Relaxed structures: Ga3Al3PAs5

One point defect at a time was put into Ga3Al3PAs5: Al vacancy (site 1 of 3); As vacancy (site 5 of 5). The perfect cell has 24 atoms. Its lattice was held, and the atoms relaxed.

Ga3Al3PAs5 (Pm), relaxed in r2SCAN (VASP):
{"group": "Pm", "cell": {"a": 6.9, "b": 3.988, "c": 9.761, "beta": 90.02}, "sites": [["Al", "1a", 0.0003, 0, 0.0024], ["Al", "1a", 0.6663, 0, 0.333], ["Al", "1b", 0.8394, 0.5, 0.6647], ["As", "1a", 0.0016, 0, 0.2533], ["As", "1a", 0.3311, 0, 0.9136], ["As", "1a", 0.6668, 0, 0.5832], ["As", "1b", 0.4992, 0.5, 0.2496], ["As", "1b", 0.8353, 0.5, 0.9166], ["Ga", "1a", 0.327, 0, 0.6622], ["Ga", "1b", 0.1676, 0.5, 0.3401], ["Ga", "1b", 0.4989, 0.5, 0.9976], ["P", "1b", 0.1665, 0.5, 0.5837]]}

Ga3Al3PAs5 (Pm), relaxed in PBEsol (VASP):
{"group": "Pm", "cell": {"a": 6.897, "b": 3.988, "c": 9.757, "beta": 90.03}, "sites": [["Al", "1a", 0.0003, 0, 0.0028], ["Al", "1a", 0.6662, 0, 0.3327], ["Al", "1b", 0.8401, 0.5, 0.6644], ["As", "1a", 0.0025, 0, 0.2541], ["As", "1a", 0.3312, 0, 0.9132], ["As", "1a", 0.6661, 0, 0.5833], ["As", "1b", 0.4984, 0.5, 0.2488], ["As", "1b", 0.8348, 0.5, 0.9167], ["Ga", "1a", 0.3266, 0, 0.6622], ["Ga", "1b", 0.1677, 0.5, 0.3407], ["Ga", "1b", 0.4985, 0.5, 0.9972], ["P", "1b", 0.1676, 0.5, 0.5838]]}

A neutral Al vacancy (site 1 of 3) in Ga3Al3PAs5 (Pm), 24-atom cell, relaxed in r2SCAN (VASP):
23
Lattice="-6.8996 3.9879 -0.0012 6.8996 3.9879 0.0012 -0.0017 -3.9879 -9.7608" pbc="T T T"
Al -0.016 0 -9.714
As -0.012 3.988 -7.419
As -0.023 0 -7.268
As -3.437 1.998 -7.325
As 3.463 1.99 -7.323
Al -4.619 0 -6.562
Al 2.298 0 -6.511
Ga -1.134 2.034 -6.469
Ga 5.765 1.954 -6.468
As 2.293 0 -4.061
P -1.148 2.004 -4.067
P 5.751 1.984 -4.066
As 2.288 3.988 -4.08
Ga -2.247 0 -3.289
Ga -2.262 3.988 -3.288
Al 1.099 1.99 -3.24
Al 1.099 5.986 -3.24
As 1.104 1.963 -0.777
As -2.297 3.988 -0.83
As 4.719 3.988 -0.811
As 1.104 6.013 -0.777
Ga 3.449 2.009 -0.023
Ga 3.449 5.966 -0.023

A neutral Al vacancy (site 1 of 3) in Ga3Al3PAs5 (Pm), 24-atom cell, relaxed in PBEsol (VASP):
23
Lattice="-6.897 3.9877 -0.0021 6.897 3.9877 0.0021 -0.003 -3.9877 -9.7565" pbc="T T T"
Al 0.025 0 -9.742
As -0.017 3.988 -7.524
As -0.021 0 -7.28
As -3.43 1.99 -7.331
As 3.467 1.998 -7.329
Al 2.303 0 -6.51
Ga 5.776 1.945 -6.48
Ga -1.121 2.042 -6.483
Al 2.257 3.988 -6.545
As 2.299 0 -4.053
P -1.145 2.005 -4.077
P 5.752 1.982 -4.075
As 2.279 3.988 -4.042
Ga -2.236 0 -3.286
Ga -2.251 3.988 -3.286
Al 1.091 1.977 -3.203
Al 1.091 5.998 -3.203
As -2.283 3.988 -0.829
As 4.762 3.988 -0.788
As 1.049 1.843 -0.72
As 1.049 6.132 -0.72
Ga 3.432 2.011 -0.041
Ga 3.432 5.964 -0.041

A neutral As vacancy (site 5 of 5) in Ga3Al3PAs5 (Pm), 24-atom cell, relaxed in r2SCAN (VASP):
23
Lattice="-6.8996 3.9879 -0.0012 6.8996 3.9879 0.0012 -0.0017 -3.9879 -9.7608" pbc="T T T"
Al -0.059 0 -9.737
Al -6.676 0 -9.639
As -3.436 2.022 -7.411
As 3.463 1.966 -7.41
As -0.015 0 -7.281
As -0.033 3.988 -7.21
Al -4.55 0 -6.558
Al 2.312 0 -6.517
Ga -1.203 1.953 -6.407
Ga 5.696 2.035 -6.405
As 2.291 0 -4.073
As 2.259 3.988 -4.058
P -1.208 1.954 -4.005
P 5.692 2.034 -4.003
Al 1.063 1.977 -3.287
Ga -2.258 3.988 -3.28
Al 1.063 5.998 -3.287
Ga 4.537 3.988 -3.078
As 1.144 2.026 -0.825
As -2.326 3.988 -0.846
As 1.144 5.949 -0.825
Ga 3.582 2.174 -0.187
Ga 3.582 5.802 -0.187

A neutral As vacancy (site 5 of 5) in Ga3Al3PAs5 (Pm), 24-atom cell, relaxed in PBEsol (VASP):
23
Lattice="-6.897 3.9877 -0.0021 6.897 3.9877 0.0021 -0.003 -3.9877 -9.7565" pbc="T T T"
Al -6.736 0 -9.654
Al -0.051 0 -9.732
As -3.429 2.023 -7.417
As 3.468 1.965 -7.415
As -0.021 0 -7.272
As -0.045 3.988 -7.204
Al -4.551 0 -6.567
Al 2.309 0 -6.514
Ga -1.203 1.952 -6.393
Ga 5.694 2.035 -6.391
As 2.3 0 -4.068
As 2.282 3.988 -4.06
P -1.214 1.948 -3.999
P 5.683 2.04 -3.997
Al 1.063 1.987 -3.301
Ga -2.243 3.988 -3.296
Al 1.063 5.988 -3.301
Ga 4.545 3.988 -3.013
As -2.32 3.988 -0.86
As 1.151 2.024 -0.83
As 1.151 5.952 -0.83
Ga 3.574 2.159 -0.179
Ga 3.574 5.816 -0.179
